Relaxed structures: AuInSn

Films of AuInSn with (001) faces were cut to different thicknesses. Each has the bulk's composition, and bare surfaces. Indices refer to the conventional cell of the ordered crystal (C2/m). The in-plane lattice was held at the bulk's, and all atoms relaxed.

The (001) surface of AuInSn (C2/m), 5.8 Å film, relaxed in PBE:
6
Lattice="3.7122 0 0 -1.8561 6.9089 0 0 0 16.7071" pbc="T T F"
Sn 0 2.159 6.758
In 0 6.196 6.827
Au 1.856 4.254 7.734
Au 1.856 1.435 8.973
Sn 0 3.529 9.949
In 1.856 6.401 9.88

The (001) surface of AuInSn (C2/m), 11.6 Å film, relaxed in PBE:
12
Lattice="3.7122 0 0 -1.8561 6.9089 0 0 0 22.4957" pbc="T T F"
Sn 0 2.565 6.809
In 0 6.808 7.169
Au 1.856 4.682 7.331
Au 1.856 1.752 9.42
Sn 0 3.916 9.703
In 1.856 6.59 10.197
In 1.856 1.942 12.299
Sn 0 4.617 12.792
Au 1.856 6.78 13.076
Au 1.856 3.85 15.164
In 0 1.724 15.327
Sn 0 5.967 15.686

The (001) surface of AuInSn (C2/m), 17.4 Å film, relaxed in PBE:
18
Lattice="3.7122 0 0 -1.8561 6.9089 0 0 0 28.2842" pbc="T T F"
Sn 0 2.342 6.86
In 0 6.417 6.942
Au 1.856 4.403 7.759
Au 1.856 1.513 9.192
Sn 0 3.613 9.946
In 1.856 6.41 9.995
In 1.856 1.57 12.14
Au 1.856 6.346 12.814
Sn 0 4.146 13.096
Sn 1.856 0.322 15.188
Au 1.856 5.03 15.47
In 0 2.898 16.144
Sn 1.856 0.854 18.338
In 1.856 4.967 18.289
Au 0 2.955 19.092
Au 0 0.065 20.526
In 0 4.96 21.342
Sn 1.856 2.126 21.425
